Relaxed structures: RbSbV2O6

Hydrostatic pressure was applied to RbSbV2O6. The atoms and the lattice relaxed at each pressure.

RbSbV2O6 (I-42m), at 3 GPa, spin-polarized, relaxed in r2SCAN (VASP):
{"group": "I-42m", "cell": {"a": 5.388, "c": 7.735}, "sites": [["O", "4c", 0, 0.5, 0], ["O", "8i", 0.204, 0.204, 0.2736], ["Rb", "2a", 0, 0, 0], ["Sb", "2b", 0, 0, 0.5], ["V", "4d", 0, 0.5, 0.25]]}

RbSbV2O6 (I-42m), at 3 GPa, spin-polarized, relaxed in PBEsol (VASP) (doubtful):
{"group": "I-42m", "cell": {"a": 5.348, "c": 7.672}, "sites": [["O", "4c", 0, 0.5, 0], ["O", "8i", 0.2089, 0.2089, 0.2699], ["Rb", "2a", 0, 0, 0], ["Sb", "2b", 0, 0, 0.5], ["V", "4d", 0, 0.5, 0.25]]}

RbSbV2O6 (I-42m), at 6 GPa, spin-polarized, relaxed in r2SCAN (VASP):
{"group": "I-42m", "cell": {"a": 5.358, "c": 7.712}, "sites": [["O", "4c", 0, 0.5, 0], ["O", "8i", 0.2039, 0.2039, 0.2733], ["Rb", "2a", 0, 0, 0], ["Sb", "2b", 0, 0, 0.5], ["V", "4d", 0, 0.5, 0.25]]}

RbSbV2O6 (I-42m), at 6 GPa, spin-polarized, relaxed in PBEsol (VASP) (doubtful):
{"group": "I-42m", "cell": {"a": 5.321, "c": 7.643}, "sites": [["O", "4c", 0, 0.5, 0], ["O", "8i", 0.2087, 0.2087, 0.2697], ["Rb", "2a", 0, 0, 0], ["Sb", "2b", 0, 0, 0.5], ["V", "4d", 0, 0.5, 0.25]]}

RbSbV2O6 (I-42m), at 9 GPa, spin-polarized, relaxed in r2SCAN (VASP):
{"group": "I-42m", "cell": {"a": 5.329, "c": 7.69}, "sites": [["O", "4c", 0, 0.5, 0], ["O", "8i", 0.2037, 0.2037, 0.273], ["Rb", "2a", 0, 0, 0], ["Sb", "2b", 0, 0, 0.5], ["V", "4d", 0, 0.5, 0.25]]}

RbSbV2O6 (I-42m), at 9 GPa, spin-polarized, relaxed in PBEsol (VASP) (doubtful):
{"group": "I-42m", "cell": {"a": 5.296, "c": 7.616}, "sites": [["O", "4c", 0, 0.5, 0], ["O", "8i", 0.2086, 0.2086, 0.2695], ["Rb", "2a", 0, 0, 0], ["Sb", "2b", 0, 0, 0.5], ["V", "4d", 0, 0.5, 0.25]]}
